HfZrTiSe6 (P3m1)

The starting structure is that of HfSe2 (P-3m1), with 1/3 of the Hf replaced by Ti and 1/3 of the Hf replaced by Zr in one ordered arrangement.

How was it computed?
VASP relaxed the cell in rev-vdW-DF2, with PBE PAW potentials (Ti_sv, Se, Zr_sv, Hf_pv), a 450 eV cutoff, Gaussian smearing of 0.1 eV. That geometry also served for rSCAN (GPAW).

Computing times, on virtual CPUs of a shared server
Method | k-points | One run
rev-vdW-DF2 (VASP) | 10×10×2 | not given
rSCAN (GPAW) | 10×10×2 | 23 min on 8 CPUs
One run is the wall time to compute the 9-atom cell from scratch, at fixed geometry with those k-points, plus any analysis of its bands, orbitals and charges, which differs between methods.

The density of states is a broadened average over interpolated bands, and can be 20% or more from the value at the Fermi level itself. The orbitals' densities at the program's own Fermi level add up to more than the rev-vdW-DF2 density of states. Two such values in three are over 10% too low, and some by half.

Where are the atoms?
The crystal is trigonal (P3m1). Its primitive cell in POSCAR format:
HfZrTiSe6
1.0
1.8403 -3.1874 0
-3.6805 0 0
0 0 -18.234
Ti Se Zr Hf
1 6 1 1
Direct
0 0 0.3332
0.6667 0.3333 0.7518
0.3333 0.6667 0.9134
0.6667 0.3333 0.4145
0.3333 0.6667 0.5757
0.6667 0.3333 0.0927
0.3333 0.6667 0.2519
0 0 0.0031
0 0 0.6638

What does the calculation predict?
Property | Method and value
Band gap (eV) | rev-vdW-DF2 gives 0.00, rSCAN gives 0.13
Formation energy (eV/atom) | rev-vdW-DF2 gives −1.273
Volume per atom (Å³) | rev-vdW-DF2 gives 23.77
Density of states at E_F (states/eV per atom) | rev-vdW-DF2 gives 0.15

It has no band gap in rev-vdW-DF2, and the states at the Fermi level are mainly Ti d and Se p.